Relaxed structures: Sr2TiCrO6

In Sr2TiCrO6, one O atom in 24 was replaced by N, S or Cl. All runs used one cell of 40 atoms, in which the atoms and the lattice relaxed.

Sr2TiCrO6 (Fm-3m), spin-polarized, relaxed in r2SCAN:
{"group": "Fm-3m", "cell": {"a": 7.718}, "sites": [["Cr", "4a", 0, 0, 0], ["O", "24e", 0, 0, 0.2474], ["Sr", "8c", 0.25, 0.25, 0.25], ["Ti", "4b", 0, 0, 0.5]]}

N substituting for O in Sr2TiCrO6 (Fm-3m), 1 in 24, spin-polarized, relaxed in r2SCAN:
{"group": "P4mm", "cell": {"a": 7.692, "c": 7.822}, "sites": [["Cr", "1a", 0, 0, 0.0001], ["Cr", "1b", 0.5, 0.5, 0.03], ["Cr", "2c", 0, 0.5, 0.4983], ["N", "1b", 0.5, 0.5, 0.2339], ["O", "1a", 0, 0, 0.2497], ["O", "1a", 0, 0, 0.7496], ["O", "1b", 0.5, 0.5, 0.7461], ["O", "2c", 0, 0.5, 0.2477], ["O", "2c", 0, 0.5, 0.7488], ["O", "4e", 0, 0.2443, 0.9995], ["O", "4e", 0, 0.2538, 0.4992], ["O", "4f", 0.2475, 0.5, 0.4947], ["O", "4f", 0.2528, 0.5, 0.9962], ["Sr", "4d", 0.2447, 0.2447, 0.252], ["Sr", "4d", 0.2514, 0.2514, 0.7536], ["Ti", "1a", 0, 0, 0.505], ["Ti", "1b", 0.5, 0.5, 0.5169], ["Ti", "2c", 0, 0.5, 0.9993]]}

N substituting for O in Sr2TiCrO6 (Fm-3m), 1 in 24, spin-polarized, relaxed in PBEsol:
{"group": "P4mm", "cell": {"a": 7.667, "c": 7.729}, "sites": [["Cr", "1a", 0, 0, 0.9999], ["Cr", "1b", 0.5, 0.5, 0.0282], ["Cr", "2c", 0, 0.5, 0.4974], ["N", "1b", 0.5, 0.5, 0.2364], ["O", "1a", 0, 0, 0.2474], ["O", "1a", 0, 0, 0.7523], ["O", "1b", 0.5, 0.5, 0.7493], ["O", "2c", 0, 0.5, 0.2506], ["O", "2c", 0, 0.5, 0.7464], ["O", "4e", 0, 0.2464, 0.9995], ["O", "4e", 0, 0.2537, 0.4991], ["O", "4f", 0.2476, 0.5, 0.4953], ["O", "4f", 0.2541, 0.5, 0.9971], ["Sr", "4d", 0.2457, 0.2457, 0.2518], ["Sr", "4d", 0.252, 0.252, 0.7527], ["Ti", "1a", 0, 0, 0.5042], ["Ti", "1b", 0.5, 0.5, 0.5149], ["Ti", "2c", 0, 0.5, 0.9984]]}

S substituting for O in Sr2TiCrO6 (Fm-3m), 1 in 24, spin-polarized, relaxed in r2SCAN:
40
Lattice="8.1525 0.0055 -0.0044 -0.0053 -7.6811 0.0008 0.0043 0.0008 -7.6932" pbc="T T T"
Cr 0.032 -7.672 -7.69
Ti 4.208 -7.666 -7.691
O 8.13 -5.777 -7.691
O 4.107 -5.748 -7.667
Ti 0.102 -3.832 -7.678
O 1.961 -3.848 -7.657
O 0.008 -1.896 -7.68
O 6.123 0 -7.69
Sr 2.132 -5.858 -5.86
Sr 2.148 -1.797 -5.893
Sr 6.172 -5.793 -5.807
O 4.143 -3.817 -5.816
O 7.888 -3.842 -5.764
Sr 6.169 -1.871 -5.813
O 4.095 -0.012 -5.764
O 8.15 0.006 -5.791
O 4.052 -5.825 -3.861
S 1.929 -3.784 -3.853
Ti 4.217 -3.821 -3.897
Cr 4.227 -7.662 -3.843
O 5.995 -7.631 -3.846
O 7.963 -5.763 -3.836
O 6.015 -3.9 -3.792
Cr 7.902 -3.842 -3.832
O 4.159 -1.861 -3.823
O 7.862 -1.914 -3.842
Ti 0.108 -0.011 -3.842
O 1.958 -0.049 -3.84
O 4.092 -7.657 -1.922
Sr 6.167 -5.79 -1.885
O 7.938 -3.837 -1.911
Sr 6.16 -1.873 -1.888
O 8.142 -0.002 -1.898
Sr 2.127 -5.844 -1.828
O 4.072 -3.855 -1.84
Sr 2.144 -1.801 -1.806
O 2.009 -7.657 0
Cr 4.226 -3.834 -0.03
O 5.996 -3.821 -0.015
O 4.083 -1.916 -0.012

Cl substituting for O in Sr2TiCrO6 (Fm-3m), 1 in 24, spin-polarized, relaxed in r2SCAN:
{"group": "P4mm", "cell": {"a": 7.708, "c": 8.123}, "sites": [["Cl", "1b", 0.5, 0.5, 0.235], ["Cr", "1a", 0, 0, 0.0053], ["Cr", "1b", 0.5, 0.5, 0.9647], ["Cr", "2c", 0, 0.5, 0.5158], ["O", "1a", 0, 0, 0.2488], ["O", "1a", 0, 0, 0.7529], ["O", "1b", 0.5, 0.5, 0.7402], ["O", "2c", 0, 0.5, 0.2441], ["O", "2c", 0, 0.5, 0.734], ["O", "4e", 0, 0.2459, 0.001], ["O", "4e", 0, 0.2492, 0.5023], ["O", "4f", 0.2466, 0.5, 0.975], ["O", "4f", 0.2466, 0.5, 0.4973], ["Sr", "4d", 0.2345, 0.2345, 0.2652], ["Sr", "4d", 0.2432, 0.2432, 0.7581], ["Ti", "1a", 0, 0, 0.517], ["Ti", "1b", 0.5, 0.5, 0.5233], ["Ti", "2c", 0, 0.5, 0.0146]]}

Cl substituting for O in Sr2TiCrO6 (Fm-3m), 1 in 24, spin-polarized, relaxed in PBEsol:
{"group": "P4mm", "cell": {"a": 7.669, "c": 7.983}, "sites": [["Cl", "1b", 0.5, 0.5, 0.2412], ["Cr", "1a", 0, 0, 0.0015], ["Cr", "1b", 0.5, 0.5, 0.9707], ["Cr", "2c", 0, 0.5, 0.5074], ["O", "1a", 0, 0, 0.2479], ["O", "1a", 0, 0, 0.7524], ["O", "1b", 0.5, 0.5, 0.749], ["O", "2c", 0, 0.5, 0.248], ["O", "2c", 0, 0.5, 0.7428], ["O", "4e", 0, 0.247, 0.0008], ["O", "4e", 0, 0.2513, 0.4995], ["O", "4f", 0.2479, 0.5, 0.5043], ["O", "4f", 0.2521, 0.5, 0.9832], ["Sr", "4d", 0.2363, 0.2363, 0.2566], ["Sr", "4d", 0.2448, 0.2448, 0.7542], ["Ti", "1a", 0, 0, 0.5096], ["Ti", "1b", 0.5, 0.5, 0.5273], ["Ti", "2c", 0, 0.5, 0.0045]]}
